Relaxed structures: YPtGa3

One point defect at a time was put into YPtGa3: Pt vacancy; Y-on-Pt antisite; O interstitial. The perfect cell has 25 atoms. Its lattice was held, and the atoms relaxed.

YPtGa3 (I-4m2), relaxed in r2SCAN:
{"group": "I-4m2", "cell": {"a": 4.093, "c": 10.812}, "sites": [["Ga", "2d", 0, 0.5, 0.75], ["Ga", "4e", 0, 0, 0.3884], ["Pt", "2c", 0, 0.5, 0.25], ["Y", "2a", 0, 0, 0]]}

A neutral Pt vacancy in YPtGa3 (I-4m2), 25-atom cell, relaxed in r2SCAN:
{"group": "I-4", "cell": {"a": 9.152, "c": 10.812}, "sites": [["Ga", "2c", 0, 0.5, 0.25], ["Ga", "4e", 0, 0, 0.3877], ["Ga", "8g", 0.0925, 0.693, 0.8782], ["Ga", "8g", 0.0979, 0.6965, 0.1045], ["Ga", "8g", 0.1079, 0.1966, 0.75], ["Pt", "8g", 0.096, 0.2043, 0.2505], ["Y", "2a", 0, 0, 0], ["Y", "8g", 0.1028, 0.7027, 0.4997]]}

A neutral Pt vacancy in YPtGa3 (I-4m2), 25-atom cell, relaxed in PBEsol:
{"group": "I-4", "cell": {"a": 9.05, "c": 10.839}, "sites": [["Ga", "2c", 0, 0.5, 0.25], ["Ga", "4e", 0, 0, 0.3887], ["Ga", "8g", 0.0891, 0.684, 0.8768], ["Ga", "8g", 0.0969, 0.6958, 0.1028], ["Ga", "8g", 0.1083, 0.1936, 0.7514], ["Pt", "8g", 0.0997, 0.2029, 0.2492], ["Y", "2a", 0, 0, 0], ["Y", "8g", 0.1046, 0.7045, 0.4973]]}

A neutral Y-on-Pt antisite in YPtGa3 (I-4m2), 25-atom cell, relaxed in r2SCAN:
{"group": "I-4", "cell": {"a": 9.152, "c": 10.812}, "sites": [["Ga", "2c", 0, 0.5, 0.25], ["Ga", "4e", 0, 0, 0.3936], ["Ga", "8g", 0.0926, 0.1944, 0.7456], ["Ga", "8g", 0.1095, 0.7007, 0.1195], ["Ga", "8g", 0.1113, 0.7124, 0.9003], ["Pt", "8g", 0.0908, 0.1923, 0.2473], ["Y", "2a", 0, 0, 0], ["Y", "2d", 0, 0.5, 0.75], ["Y", "8g", 0.0941, 0.6984, 0.4904]]}

A neutral Y-on-Pt antisite in YPtGa3 (I-4m2), 25-atom cell, relaxed in PBEsol:
{"group": "I-4", "cell": {"a": 9.05, "c": 10.839}, "sites": [["Ga", "2c", 0, 0.5, 0.25], ["Ga", "4e", 0, 0, 0.3941], ["Ga", "8g", 0.0963, 0.1944, 0.7444], ["Ga", "8g", 0.1047, 0.7017, 0.1186], ["Ga", "8g", 0.108, 0.7119, 0.902], ["Pt", "8g", 0.0972, 0.1922, 0.249], ["Y", "2a", 0, 0, 0], ["Y", "2d", 0, 0.5, 0.75], ["Y", "8g", 0.0942, 0.6988, 0.4918]]}

A neutral O interstitial in YPtGa3 (I-4m2), 25-atom cell, relaxed in r2SCAN:
26
Lattice="6.1393 2.0464 5.4061 2.0464 -6.1393 -5.4061 -2.0464 6.1393 -5.4061" pbc="T T T"
Pt 2.038 -0.06 -8.319
Ga -0.048 2.025 -8.315
Ga 0.016 0.07 -6.764
Y 2.047 2.047 -5.572
Y 2.065 -2.06 -5.535
Ga 0.048 -0.016 -4.36
Ga 3.982 0.031 -4.372
Ga 0.111 4.061 -4.37
Ga 4.093 -4.093 -4.313
Pt 4.1 -1.986 -2.913
Pt 4.08 2.026 -2.851
Pt 0.013 2.066 -2.85
Ga 2.001 0.025 -2.766
Ga 2.093 4.067 -2.767
Ga 6.138 0.001 -2.594
Ga 2.112 -2.085 -1.411
Ga 6.123 -2.115 -1.358
Ga 1.981 6.178 -1.413
Ga 2.047 2.046 -1.31
Y 4.074 0.014 -0.127
Y 4.096 4.115 -0.133
O 4.092 6.139 0.832
Ga 6.093 -2.031 1.046
Ga 4.141 2.07 2.497
Pt 6.14 0 2.597
Y 6.136 2.024 5.274

A neutral O interstitial in YPtGa3 (I-4m2), 25-atom cell, relaxed in PBEsol:
26
Lattice="6.0711 2.0237 5.4196 2.0237 -6.0711 -5.4196 -2.0237 6.0711 -5.4196" pbc="T T T"
Pt 2.005 -0.062 -8.335
Ga -0.052 1.997 -8.339
Ga 0.016 0.068 -6.762
Y 2.04 -2.037 -5.552
Y 2.024 2.024 -5.589
Ga 0.06 -0.016 -4.376
Ga 3.927 0.033 -4.394
Ga 0.119 4.014 -4.393
Ga 4.047 -4.047 -4.33
Pt 4.067 -1.962 -2.915
Pt 0.01 2.042 -2.853
Pt 4.038 2.004 -2.853
Ga 1.986 0.019 -2.758
Ga 2.061 4.028 -2.758
Ga 6.069 0 -2.62
Ga 2.093 -2.073 -1.401
Ga 1.955 6.121 -1.401
Ga 6.056 -2.091 -1.342
Ga 2.024 2.024 -1.299
Y 4.031 0.014 -0.132
Y 4.05 4.056 -0.139
O 4.048 6.071 0.788
Ga 6.011 -2.009 1.044
Ga 4.099 2.052 2.5
Pt 6.072 0 2.601
Y 6.069 2.015 5.281
